HfSb2 (I4/mcm)

The starting structure is a calculated one from the Alexandria database (agm002183693).

Our DFT code relaxed the cell in r2SCAN, with our DFT code's soft PAW datasets, plane waves to 500 eV, Gaussian smearing of 0.1 eV. A copy was also relaxed with PBEsol (our DFT code) and the machine-learned potential PET-OMat-S.

Computing times, on virtual CPUs of a shared AMD EPYC server
Method | k-points | One run
r2SCAN (our DFT code) | 9×9×9 | 85 s on 1 CPU
r2SCAN (VASP) | 9×9×9 | not given
PBEsol (our DFT code) | 9×9×9 | 56 s on 1 CPU
r2SCAN+SOC (our DFT code) | 9×9×9 | 3.5 min on 2 CPUs
HSE06 (our DFT code) | 9×9×9 | 3.3 min on 16 CPUs
sX-LDA (VASP) | 8×8×8 | not given
PET-OMat-S | n/a | under 1 s on 1 CPU
One run is the wall time to compute the 6-atom cell from scratch, at fixed geometry with those k-points, plus any analysis of its bands, orbitals and charges, which differs between methods. sX-LDA (VASP) takes its exact exchange from every second k-point along each axis.

The density of states is a broadened average over interpolated bands, and can be 20% or more from the value at the Fermi level itself.

Property | r2SCAN | PBEsol | PET-OMat-S
Formation energy (eV/atom) | −0.455 | −0.473 | −0.365
Volume per atom (Å³) | 23.89 | 23.12 | 24.36
Bulk modulus (GPa) | n/a | 100 | n/a
Density of states at E_F (states/eV per atom) | 0.21 | 0.23 | n/a
Shear modulus (GPa) | n/a | 55 | n/a
Debye temperature from elasticity (K) | n/a | 271 | n/a
Highest phonon at Γ (cm⁻¹) | n/a | 204 | 189

It has no band gap in r2SCAN, and the states at the Fermi level are mainly Sb p and Hf d. It has none in HSE06 or sX-LDA either.

At 0 K, PBEsol finds no imaginary vibration at the zone centre, though PET-OMat-S finds it unstable against strain.

Tetragonal, I4/mcm (No. 140), with a = 6.812 Å, c = 6.179 Å
Sb 8h (0.352, 0.148, 0)
Hf 4a (0, 0, 1/4)